Relaxed structures: In4AlAs2Sb3

In In4AlAs2Sb3, every Al atom was replaced by B or Ga. Each began in the structure of In4AlAs2Sb3, and the atoms and the lattice relaxed within its symmetry.

In4AlAs2Sb3 (Cm), relaxed in PBE+D3(BJ) (CP2K):
{"group": "Cm", "cell": {"a": 14.759, "b": 4.475, "c": 10.93, "beta": 119.67}, "sites": [["Al", "2a", 0.3084, 0.5, 0.1986], ["As", "2a", 0.1003, 0.5, 0.6461], ["As", "2a", 0.4927, 0.5, 0.2564], ["In", "2a", 0.0038, 0, 0.0202], ["In", "2a", 0.0902, 0.5, 0.3961], ["In", "2a", 0.1918, 0, 0.7894], ["In", "2a", 0.4056, 0, 0.5963], ["Sb", "2a", 0.2096, 0, 0.0605], ["Sb", "2a", 0.2959, 0.5, 0.4341], ["Sb", "2a", 0.4018, 0, 0.8522]]}

In4BAs2Sb3 (Cm), relaxed in PBE+D3(BJ) (CP2K):
{"group": "Cm", "cell": {"a": 14.249, "b": 4.313, "c": 10.678, "beta": 118.73}, "sites": [["As", "2a", 0.1069, 0.5, 0.6503], ["As", "2a", 0.4692, 0.5, 0.2492], ["B", "2a", 0.3089, 0.5, 0.2036], ["In", "2a", 0.0081, 0, 0.0274], ["In", "2a", 0.0824, 0.5, 0.3878], ["In", "2a", 0.1973, 0, 0.806], ["In", "2a", 0.404, 0, 0.5825], ["Sb", "2a", 0.2259, 0, 0.089], ["Sb", "2a", 0.2905, 0.5, 0.407], ["Sb", "2a", 0.4067, 0, 0.8472]]}

In4GaAs2Sb3 (Cm), relaxed in PBE+D3(BJ) (CP2K):
{"group": "Cm", "cell": {"a": 14.777, "b": 4.477, "c": 10.935, "beta": 119.68}, "sites": [["As", "2a", 0.1003, 0.5, 0.6464], ["As", "2a", 0.4934, 0.5, 0.2573], ["Ga", "2a", 0.3078, 0.5, 0.197], ["In", "2a", 0.0035, 0, 0.0208], ["In", "2a", 0.0908, 0.5, 0.3967], ["In", "2a", 0.1918, 0, 0.7893], ["In", "2a", 0.4057, 0, 0.5964], ["Sb", "2a", 0.2086, 0, 0.0596], ["Sb", "2a", 0.2963, 0.5, 0.4341], ["Sb", "2a", 0.4018, 0, 0.8524]]}
